Relaxed structures: TiNiSb

In TiNiSb, one Ni atom in 8 was replaced by Co, Cu or Pt. All runs used one cell of 24 atoms, in which the atoms and the lattice relaxed.

Co substituting for Ni in TiNiSb (F-43m), 1 in 8, relaxed in r2SCAN:
{"group": "F-43m", "cell": {"a": 11.807}, "sites": [["Co", "4d", 0.25, 0.25, 0.75], ["Ni", "4c", 0.25, 0.25, 0.25], ["Ni", "24f", 0, 0, 0.2502], ["Sb", "16e", 0.1243, 0.1243, 0.3757], ["Sb", "16e", 0.1246, 0.1246, 0.8754], ["Ti", "16e", 0.1256, 0.1256, 0.1256], ["Ti", "16e", 0.1275, 0.1275, 0.6275]]}

Co substituting for Ni in TiNiSb (F-43m), 1 in 8, relaxed in PBEsol:
{"group": "F-43m", "cell": {"a": 11.73}, "sites": [["Co", "4d", 0.25, 0.25, 0.75], ["Ni", "4c", 0.25, 0.25, 0.25], ["Ni", "24f", 0, 0, 0.2503], ["Sb", "16e", 0.1243, 0.1243, 0.3757], ["Sb", "16e", 0.1246, 0.1246, 0.8754], ["Ti", "16e", 0.1257, 0.1257, 0.1257], ["Ti", "16e", 0.1275, 0.1275, 0.6275]]}

Cu substituting for Ni in TiNiSb (F-43m), 1 in 8, relaxed in r2SCAN:
{"group": "F-43m", "cell": {"a": 11.851}, "sites": [["Cu", "4d", 0.25, 0.25, 0.75], ["Ni", "4c", 0.25, 0.25, 0.25], ["Ni", "24f", 0, 0, 0.2491], ["Sb", "16e", 0.1243, 0.1243, 0.8757], ["Sb", "16e", 0.1254, 0.1254, 0.3746], ["Ti", "16e", 0.1224, 0.1224, 0.6224], ["Ti", "16e", 0.1249, 0.1249, 0.1249]]}

Cu substituting for Ni in TiNiSb (F-43m), 1 in 8, relaxed in PBEsol:
{"group": "F-43m", "cell": {"a": 11.772}, "sites": [["Cu", "4d", 0.25, 0.25, 0.75], ["Ni", "4c", 0.25, 0.25, 0.25], ["Ni", "24f", 0, 0, 0.2491], ["Sb", "16e", 0.1243, 0.1243, 0.8757], ["Sb", "16e", 0.1254, 0.1254, 0.3746], ["Ti", "16e", 0.1226, 0.1226, 0.6226], ["Ti", "16e", 0.1249, 0.1249, 0.1249]]}

Pt substituting for Ni in TiNiSb (F-43m), 1 in 8, relaxed in r2SCAN:
{"group": "F-43m", "cell": {"a": 11.904}, "sites": [["Ni", "4c", 0.25, 0.25, 0.25], ["Ni", "24f", 0, 0, 0.2495], ["Pt", "4d", 0.25, 0.25, 0.75], ["Sb", "16e", 0.1202, 0.1202, 0.8798], ["Sb", "16e", 0.1251, 0.1251, 0.3749], ["Ti", "16e", 0.1206, 0.1206, 0.6206], ["Ti", "16e", 0.1275, 0.1275, 0.1275]]}

Pt substituting for Ni in TiNiSb (F-43m), 1 in 8, relaxed in PBEsol:
{"group": "F-43m", "cell": {"a": 11.827}, "sites": [["Ni", "4c", 0.25, 0.25, 0.25], ["Ni", "24f", 0, 0, 0.2501], ["Pt", "4d", 0.25, 0.25, 0.75], ["Sb", "16e", 0.1201, 0.1201, 0.8799], ["Sb", "16e", 0.1252, 0.1252, 0.3748], ["Ti", "16e", 0.1207, 0.1207, 0.6207], ["Ti", "16e", 0.1274, 0.1274, 0.1274]]}
